Relaxed structures: In2Ga2AsSb3

Films of In2Ga2AsSb3 with (11-20) faces were cut to different thicknesses. Each has the bulk's composition, and bare surfaces. Indices refer to the conventional cell of the ordered crystal (P3m1). The in-plane lattice was held at the bulk's, and all atoms relaxed.

The (11-20) surface of In2Ga2AsSb3 (P3m1), 4.4 Å film, relaxed in r2SCAN:
16
Lattice="14.568 0 0 0 7.6149 0 0 0 15.1908" pbc="T T F"
Sb 13.541 6.443 6.017
Sb 9.725 1.292 6.078
Sb 6.219 6.482 6.314
As 2.723 1.035 6.634
Ga 7.376 1.049 7.212
In 10.997 6.669 7.194
Ga 3.804 6.591 7.319
In 0.242 0.9 7.413
In 0.242 4.707 7.778
Ga 3.804 2.783 7.872
In 10.997 2.861 7.996
Ga 7.376 4.856 7.979
As 2.723 4.842 8.557
Sb 6.219 2.675 8.876
Sb 9.725 5.099 9.113
Sb 13.541 2.635 9.173

The (11-20) surface of In2Ga2AsSb3 (P3m1), 4.4 Å film, relaxed in PBEsol:
16
Lattice="14.4877 0 0 0 7.586 0 0 0 15.1908" pbc="T T F"
Sb 13.462 6.441 6.023
Sb 9.67 1.254 6.074
Sb 6.182 6.474 6.296
As 2.708 1.023 6.596
Ga 7.336 1.052 7.234
In 10.942 6.631 7.228
Ga 3.781 6.555 7.327
In 0.244 0.914 7.421
In 0.244 4.707 7.77
Ga 3.781 2.762 7.864
In 10.942 2.838 7.963
Ga 7.336 4.845 7.956
As 2.708 4.816 8.595
Sb 6.182 2.681 8.894
Sb 9.67 5.047 9.117
Sb 13.462 2.648 9.168

The (11-20) surface of In2Ga2AsSb3 (P3m1), 4.4 Å film, relaxed in r2SCAN+D3(BJ):
16
Lattice="14.4934 0 0 0 7.5726 0 0 0 15.1908" pbc="T T F"
Sb 13.472 6.386 6.002
Sb 9.679 1.309 6.062
Sb 6.192 6.432 6.298
As 2.712 1.038 6.613
Ga 7.338 1.044 7.201
In 10.935 6.639 7.182
Ga 3.784 6.553 7.31
In 0.236 0.889 7.4
In 0.236 4.675 7.791
Ga 3.784 2.767 7.881
In 10.935 2.853 8.008
Ga 7.338 4.83 7.99
As 2.712 4.824 8.578
Sb 6.192 2.646 8.893
Sb 9.679 5.095 9.129
Sb 13.472 2.6 9.189

The (11-20) surface of In2Ga2AsSb3 (P3m1), 6.6 Å film, relaxed in r2SCAN:
24
Lattice="14.568 0 0 0 7.6149 0 0 0 17.3815" pbc="T T F"
Sb 9.763 1.494 6.118
Sb 13.726 6.118 6.082
Sb 6.235 6.21 6.326
As 2.896 1.313 6.53
In 11.071 6.734 6.782
In 0.344 0.887 6.877
Ga 7.344 0.901 6.953
Ga 3.788 6.727 7.13
Ga 3.499 2.42 8.691
In 10.661 2.381 8.691
Sb 6.223 2.604 8.691
Sb 13.557 2.583 8.691
As 2.758 5.041 8.691
Sb 9.76 5.096 8.691
Ga 7.053 5.221 8.691
In 0.034 5.263 8.691
Ga 3.788 6.727 10.252
Ga 7.344 0.901 10.429
In 0.344 0.887 10.504
In 11.071 6.734 10.6
As 2.896 1.313 10.851
Sb 6.235 6.21 11.056
Sb 9.763 1.494 11.264
Sb 13.726 6.118 11.299

The (11-20) surface of In2Ga2AsSb3 (P3m1), 6.6 Å film, relaxed in PBEsol:
24
Lattice="14.4877 0 0 0 7.586 0 0 0 17.3815" pbc="T T F"
Sb 9.714 1.487 6.126
Sb 13.647 6.097 6.096
Sb 6.208 6.182 6.321
As 2.884 1.311 6.522
In 11.011 6.712 6.822
In 0.342 0.882 6.908
Ga 7.305 0.894 6.981
Ga 3.771 6.701 7.146
In 10.608 2.343 8.691
Ga 3.464 2.395 8.691
Sb 6.178 2.608 8.691
Sb 13.481 2.6 8.691
As 2.744 5.006 8.691
Sb 9.696 5.052 8.691
Ga 7.003 5.222 8.691
In 0.041 5.277 8.691
Ga 3.771 6.701 10.236
Ga 7.305 0.894 10.401
In 0.342 0.882 10.473
In 11.011 6.712 10.56
As 2.884 1.311 10.86
Sb 6.208 6.182 11.06
Sb 9.714 1.487 11.255
Sb 13.647 6.097 11.286

The (11-20) surface of In2Ga2AsSb3 (P3m1), 6.6 Å film, relaxed in r2SCAN+D3(BJ):
24
Lattice="14.4934 0 0 0 7.5726 0 0 0 17.3815" pbc="T T F"
Sb 9.715 1.502 6.112
Sb 13.661 6.067 6.077
Sb 6.207 6.16 6.321
As 2.886 1.318 6.53
In 11.015 6.699 6.775
In 0.341 0.881 6.872
Ga 7.304 0.895 6.947
Ga 3.769 6.689 7.127
Ga 3.476 2.417 8.691
In 10.599 2.366 8.691
Sb 6.191 2.587 8.691
Sb 13.482 2.562 8.691
As 2.742 5.013 8.691
Sb 9.712 5.075 8.691
In 0.027 5.234 8.691
Ga 7.016 5.193 8.691
Ga 3.769 6.689 10.255
Ga 7.304 0.895 10.434
In 0.341 0.881 10.509
In 11.015 6.699 10.607
As 2.886 1.318 10.852
Sb 6.207 6.16 11.06
Sb 9.715 1.502 11.269
Sb 13.661 6.067 11.304

The (11-20) surface of In2Ga2AsSb3 (P3m1), 8.8 Å film, relaxed in r2SCAN:
32
Lattice="14.568 0 0 0 7.6149 0 0 0 19.5723" pbc="T T F"
Sb 13.732 6.2 5.944
Sb 9.736 1.449 6.025
Sb 6.243 6.247 6.368
As 2.921 1.252 6.704
In 11.109 6.767 6.81
In 0.38 0.832 7.029
Ga 7.37 0.902 7.04
Ga 3.857 6.702 7.327
In 10.754 2.457 8.476
In 0.07 5.186 8.452
Ga 7.136 5.146 8.622
Sb 6.245 2.596 8.743
Sb 13.601 2.572 8.735
As 2.759 5.018 8.741
Sb 9.814 5.105 8.678
Ga 3.526 2.488 8.758
As 2.759 1.211 10.832
Ga 3.526 6.295 10.815
Sb 6.245 6.404 10.83
Sb 13.601 6.379 10.838
Ga 7.136 1.339 10.95
Sb 9.814 1.298 10.894
In 0.07 1.379 11.12
In 10.754 6.264 11.096
Ga 3.857 2.894 12.246
In 0.38 4.639 12.543
Ga 7.37 4.71 12.533
In 11.109 2.96 12.762
As 2.921 5.059 12.868
Sb 6.243 2.44 13.204
Sb 9.736 5.256 13.547
Sb 13.732 2.393 13.628

The (11-20) surface of In2Ga2AsSb3 (P3m1), 8.8 Å film, relaxed in PBEsol:
32
Lattice="14.4877 0 0 0 7.586 0 0 0 19.5723" pbc="T T F"
Sb 9.681 1.442 6.034
Sb 13.648 6.19 5.952
Sb 6.221 6.22 6.371
As 2.912 1.244 6.714
In 11.051 6.755 6.857
In 0.38 0.818 7.08
Ga 7.332 0.896 7.074
Ga 3.849 6.672 7.356
In 0.063 5.183 8.445
In 10.698 2.431 8.475
Ga 7.097 5.137 8.63
As 2.735 4.982 8.743
Sb 9.764 5.073 8.694
Ga 3.494 2.473 8.776
Sb 6.202 2.598 8.754
Sb 13.525 2.576 8.756
As 2.735 1.189 10.83
Ga 3.494 6.266 10.796
Sb 6.202 6.391 10.818
Sb 13.525 6.369 10.817
Ga 7.097 1.344 10.942
Sb 9.764 1.28 10.878
In 0.063 1.39 11.127
In 10.698 6.224 11.097
Ga 3.849 2.879 12.216
In 0.38 4.611 12.493
Ga 7.332 4.689 12.498
In 11.051 2.962 12.716
As 2.912 5.037 12.858
Sb 6.221 2.427 13.201
Sb 9.681 5.235 13.539
Sb 13.648 2.397 13.621

The (11-20) surface of In2Ga2AsSb3 (P3m1), 8.8 Å film, relaxed in r2SCAN+D3(BJ):
32
Lattice="14.4934 0 0 0 7.5726 0 0 0 19.5723" pbc="T T F"
Sb 13.664 6.154 5.938
Sb 9.685 1.455 6.018
Sb 6.216 6.198 6.362
As 2.913 1.256 6.703
In 11.052 6.734 6.812
In 0.379 0.823 7.031
Ga 7.33 0.896 7.039
Ga 3.84 6.663 7.326
In 0.066 5.156 8.449
In 10.697 2.443 8.471
Ga 7.099 5.117 8.621
Sb 13.53 2.551 8.742
As 2.744 4.992 8.747
Sb 9.765 5.084 8.686
Ga 3.504 2.48 8.76
Sb 6.212 2.579 8.75
As 2.744 1.206 10.825
Ga 3.504 6.267 10.812
Sb 13.53 6.338 10.83
Sb 6.212 6.365 10.822
Sb 9.765 1.297 10.886
Ga 7.099 1.331 10.951
In 0.066 1.37 11.124
In 10.697 6.229 11.101
Ga 3.84 2.877 12.246
In 0.379 4.61 12.541
Ga 7.33 4.682 12.533
In 11.052 2.948 12.76
As 2.913 5.042 12.869
Sb 6.216 2.412 13.211
Sb 13.664 2.368 13.634
Sb 9.685 5.241 13.554

The (11-20) surface of In2Ga2AsSb3 (P3m1), 11.0 Å film, relaxed in r2SCAN:
40
Lattice="14.568 0 0 0 7.6149 0 0 0 21.7631" pbc="T T F"
Sb 9.733 1.457 6.019
Sb 13.772 6.162 5.964
Sb 6.232 6.224 6.396
In 11.129 6.771 6.739
As 2.963 1.26 6.752
In 0.415 0.829 6.946
Ga 7.376 0.881 7.031
Ga 3.873 6.708 7.393
In 10.751 2.455 8.477
In 0.113 5.193 8.501
Sb 13.599 2.592 8.578
Sb 9.807 5.097 8.57
Sb 6.258 2.593 8.73
Ga 7.129 5.144 8.655
Ga 3.558 2.485 8.821
As 2.787 5.017 8.834
As 2.797 1.267 10.882
Ga 7.143 1.272 10.882
Sb 9.811 1.301 10.882
In 0.106 1.365 10.882
Ga 3.515 6.34 10.882
In 10.849 6.314 10.882
Sb 6.243 6.353 10.882
Sb 13.68 6.352 10.882
Ga 3.558 2.485 12.942
As 2.787 5.017 12.929
Sb 6.258 2.593 13.033
Ga 7.129 5.144 13.108
Sb 13.599 2.592 13.186
Sb 9.807 5.097 13.193
In 10.751 2.455 13.286
In 0.113 5.193 13.262
Ga 3.873 6.708 14.37
Ga 7.376 0.881 14.732
In 0.415 0.829 14.817
As 2.963 1.26 15.011
In 11.129 6.771 15.024
Sb 6.232 6.224 15.367
Sb 9.733 1.457 15.745
Sb 13.772 6.162 15.8

The (11-20) surface of In2Ga2AsSb3 (P3m1), 11.0 Å film, relaxed in PBEsol:
40
Lattice="14.4877 0 0 0 7.586 0 0 0 21.7631" pbc="T T F"
Sb 9.684 1.454 6.041
Sb 13.689 6.139 5.988
Sb 6.208 6.197 6.403
As 2.956 1.253 6.759
In 11.07 6.758 6.791
In 0.416 0.814 6.991
Ga 7.34 0.873 7.069
Ga 3.864 6.68 7.427
In 10.695 2.43 8.493
In 0.114 5.191 8.511
Sb 13.525 2.597 8.589
Sb 9.752 5.065 8.584
Sb 6.218 2.595 8.74
Ga 7.087 5.137 8.667
Ga 3.529 2.47 8.833
As 2.77 4.985 8.847
As 2.776 1.253 10.882
Ga 7.095 1.271 10.882
Sb 9.754 1.285 10.882
In 0.098 1.368 10.882
Ga 3.481 6.319 10.882
Sb 6.197 6.336 10.882
In 10.789 6.28 10.882
Sb 13.604 6.335 10.882
Ga 3.529 2.47 12.931
As 2.77 4.985 12.916
Sb 6.218 2.595 13.024
Ga 7.087 5.137 13.096
Sb 13.525 2.597 13.174
Sb 9.752 5.065 13.179
In 10.695 2.43 13.27
In 0.114 5.191 13.252
Ga 3.864 6.68 14.336
Ga 7.34 0.873 14.694
In 0.416 0.814 14.772
As 2.956 1.253 15.004
In 11.07 6.758 14.973
Sb 6.208 6.197 15.36
Sb 9.684 1.454 15.722
Sb 13.689 6.139 15.775

The (11-20) surface of In2Ga2AsSb3 (P3m1), 11.0 Å film, relaxed in r2SCAN+D3(BJ):
40
Lattice="14.4934 0 0 0 7.5726 0 0 0 21.7631" pbc="T T F"
Sb 9.684 1.463 6.02
Sb 13.705 6.114 5.965
Sb 6.205 6.174 6.398
In 11.071 6.736 6.744
As 2.955 1.264 6.758
In 0.414 0.822 6.95
Ga 7.335 0.875 7.035
Ga 3.856 6.67 7.399
In 10.691 2.44 8.483
In 0.111 5.165 8.505
Sb 13.526 2.574 8.586
Sb 9.757 5.074 8.579
Sb 6.226 2.576 8.739
Ga 7.091 5.116 8.663
Ga 3.537 2.477 8.83
As 2.772 4.989 8.844
As 2.783 1.261 10.882
Ga 7.105 1.262 10.882
Sb 9.759 1.296 10.882
In 0.105 1.359 10.882
Ga 3.492 6.31 10.882
Sb 6.206 6.315 10.882
In 10.797 6.279 10.882
Sb 13.612 6.313 10.882
Ga 3.537 2.477 12.933
As 2.772 4.989 12.919
Sb 6.226 2.576 13.024
Ga 7.091 5.116 13.1
Sb 13.526 2.574 13.178
Sb 9.757 5.074 13.184
In 10.691 2.44 13.28
In 0.111 5.165 13.258
Ga 3.856 6.67 14.365
Ga 7.335 0.875 14.728
In 0.414 0.822 14.813
As 2.955 1.264 15.005
In 11.071 6.736 15.02
Sb 6.205 6.174 15.366
Sb 9.684 1.463 15.743
Sb 13.705 6.114 15.798
